Crystal record: BaNi2Ge (R-3m)

The starting structure is a calculated one from the Alexandria database (agm003619612).

Method
We optimised the atoms and lattice with plane-wave r2SCAN in our DFT code, keeping the symmetry. We then ran the hybrid HSE06 (our DFT code) on the result. For comparison we relaxed it with PBEsol (our DFT code) and the machine-learned potential MACE-MPA-0.

Computing times, on virtual CPUs of a shared AMD EPYC server
Method | k-points | One run
r2SCAN (our DFT code) | 10×10×10 | 40 s on 1 CPU
r2SCAN (VASP) | 10×10×10 | not given
PBEsol (our DFT code) | 10×10×10 | 34 s on 1 CPU
r2SCAN+rVV10 (our DFT code) | 10×10×10 | 35 s on 1 CPU
OFR2 (VASP) | 10×10×10 | not given
TASK (VASP) | 10×10×10 | not given
HSE06 (our DFT code) | 10×10×10 | 68 s on 8 CPUs
MACE-MPA-0 | n/a | under 1 s on 1 CPU
One run is the wall time to compute the 4-atom cell from scratch, at fixed geometry with those k-points, plus any analysis of its bands, orbitals and charges, which differs between methods.

The properties listed below are for a state with no moment on Ni. The Fermi velocity is from interpolated bands, which at times puts it 10 to 20% too low. HSE06 tends to make a metal's bands too wide and its moments too large, so a GGA is often nearer to measurement. The density of states is a broadened average over interpolated bands, and can be 20% or more from the value at the Fermi level itself.

Structure
The crystal is trigonal (R-3m). Its primitive cell in extended XYZ format, in Å:
4
Lattice="-4.1289 0 0 2.0645 -3.5757 0 2.0645 1.1919 5.5426" pbc="T T T"
Ni 0 0 3.099
Ni 0 -2.384 2.443
Ge 2.064 -1.192 2.771
Ba 0 0 0

Properties
Property | r2SCAN | HSE06 | PBEsol | MACE-MPA-0
Formation energy (eV/atom) | −0.376 | n/a | −0.397 | −0.369
Volume per atom (Å³) | 20.46 | n/a | 19.90 | 21.28
Bulk modulus (GPa) | n/a | n/a | 74 | 55
Density of states at E_F (states/eV per atom) | 0.72 | 0.59 | 0.77 | n/a
Shear modulus (GPa) | n/a | n/a | 29 | 20
Debye temperature from elasticity (K) | n/a | n/a | 253 | 215
Highest phonon at Γ (cm⁻¹) | n/a | n/a | 263 | 216
Mean Fermi velocity (10⁵ m/s) | 4.1 | 5.2 | 3.8 | n/a

It has no band gap in r2SCAN. It has none in HSE06 either.

Stability
At 0 K, PBEsol finds no imaginary vibration at the zone centre.